Relaxed structures: In2GaSb3

In In2GaSb3, every Sb atom was replaced by P or As. Each began in the structure of In2GaSb3, and the atoms and the lattice relaxed within its symmetry.

In2GaSb3 (P3m1), relaxed in PBE (VASP):
{"group": "P3m1", "cell": {"a": 4.602, "c": 11.253}, "sites": [["Ga", "1b", "1/3", "2/3", 0.6654], ["In", "1a", 0, 0, 0.9951], ["In", "1c", "2/3", "1/3", 0.34], ["Sb", "1a", 0, 0, 0.2493], ["Sb", "1b", "1/3", "2/3", 0.9052], ["Sb", "1c", "2/3", "1/3", 0.5949]]}

In2GaP3 (P3m1), relaxed in PBE (VASP):
{"group": "P3m1", "cell": {"a": 4.108, "c": 10.087}, "sites": [["Ga", "1b", "1/3", "2/3", 0.6675], ["In", "1a", 0, 0, 0.9942], ["In", "1c", "2/3", "1/3", 0.3401], ["P", "1a", 0, 0, 0.2487], ["P", "1b", "1/3", "2/3", 0.9036], ["P", "1c", "2/3", "1/3", 0.5959]]}

In2GaAs3 (P3m1), relaxed in PBE (VASP):
{"group": "P3m1", "cell": {"a": 4.278, "c": 10.492}, "sites": [["As", "1a", 0, 0, 0.2488], ["As", "1b", "1/3", "2/3", 0.9044], ["As", "1c", "2/3", "1/3", 0.5952], ["Ga", "1b", "1/3", "2/3", 0.667], ["In", "1a", 0, 0, 0.9947], ["In", "1c", "2/3", "1/3", 0.3399]]}

In2GaAs3 (P3m1), held on the lattice of In2GaSb3, relaxed in PBE (VASP):
{"group": "P3m1", "cell": {"a": 4.602, "c": 11.253}, "sites": [["As", "1a", 0, 0, 0.2492], ["As", "1b", "1/3", "2/3", 0.9062], ["As", "1c", "2/3", "1/3", 0.5934], ["Ga", "1b", "1/3", "2/3", 0.6699], ["In", "1a", 0, 0, 0.9938], ["In", "1c", "2/3", "1/3", 0.3375]]}

In2GaAs3 (P3m1), held on the lattice of In2GaSb3, relaxed in r2SCAN (VASP):
{"group": "P3m1", "cell": {"a": 4.544, "c": 11.138}, "sites": [["As", "1a", 0, 0, 0.2489], ["As", "1b", "1/3", "2/3", 0.9058], ["As", "1c", "2/3", "1/3", 0.5936], ["Ga", "1b", "1/3", "2/3", 0.6704], ["In", "1a", 0, 0, 0.9937], ["In", "1c", "2/3", "1/3", 0.3376]]}
